Gd4FeGa6Ge6 (Im-3m)

The starting structure is that of Tb4FeGa6Ge6 (Im-3m), with Tb replaced by Gd.

VASP relaxed the atoms and the lattice in PBE+U, with PBE PAW potentials (Fe_pv, Ga_d, Ge_d, Gd), a 520 eV cutoff, Gaussian smearing of 0.1 eV, U = 6 eV on Gd f and 4×4×4 k-points along the computed cell's own vectors. The spins are collinear and spin–orbit coupling is left out, so no moment has an orbital part. An atom's moment is the part within a sphere round it, so the atoms' moments needn't add up to the cell's. In a test, a search of spin orders like the one below ended with antiparallel spins for three in four known antiferromagnets, and with parallel ones for seven in eight ferromagnets.

Computing times, on virtual CPUs of a shared Intel Xeon server
Method | k-points | Work | Runs | Total CPU time
PBE+U (VASP) | 4×4×4 | 1 cell of 17 atoms, relaxed | 6 | 18 h
A total includes any relaxation, mostly from another method's geometry, and further runs for band edges, spin states, other properties or references, whose cells and meshes can differ.

The PBE+U formation energy is against the pure elements, each relaxed by the same method, and has no fitted corrections. In a test on known compounds, such values lay typically 0.05 eV per atom from measured enthalpies, and over 0.18 in one case of ten. It doesn't show whether the crystal is stable against other compounds.

The crystal is cubic (Im-3m). Its 17-atom cell in fractional coordinates:
a, b, c = 7.507, 7.507, 7.507 Å; α, β, γ = 109.47°, 109.47°, 109.47°
Fe 0 0 0
Ga 0.75 0.5 0.25
Ga 0.5 0.75 0.25
Ga 0.75 0.25 0.5
Ga 0.25 0.75 0.5
Ga 0.25 0.5 0.75
Ga 0.5 0.25 0.75
Ge 0.2876 0.2876 0
Ge 0 0.2876 0.2876
Ge 0 0.7124 0.7124
Ge 0.7124 0.7124 0
Ge 0.2876 0 0.2876
Ge 0.7124 0 0.7124
Gd 0 0 0.5
Gd 0.5 0.5 0.5
Gd 0 0.5 0
Gd 0.5 0 0

Spin moments in μB, in the same order of atoms:
PBE+U: 0.00 0.00 0.00 0.00 0.00 0.00 0.00 0.00 0.00 0.00 0.00 0.00 0.00 6.91 6.91 −6.91 −6.91

Property | Method and value
Net spin moment of the 17-atom cell | PBE+U gives 0.00 μB
Formation energy | PBE+U gives −0.463 eV/atom
Volume | PBE+U gives 19.16 Å³ per atom

In PBE+U the state given has antiparallel spins that cancel, and no gap or one of under 0.1 eV. Its spins started with sizes of 7 μB on Gd. The crystal was first relaxed from a start with the spin of Gd opposed to those of the 3d metals, and two other patterns of signs were then tried at that geometry. The lower lay 7 meV per atom of Gd below the first state, so it was relaxed in its turn and is the one given. The first had parallel spins, with a net moment of 28.28 μB for this cell. So small a difference leaves the true order open. The relaxation kept the symmetry of the atoms and their starting spins. Any distortions of under 0.02 Å were then averaged out.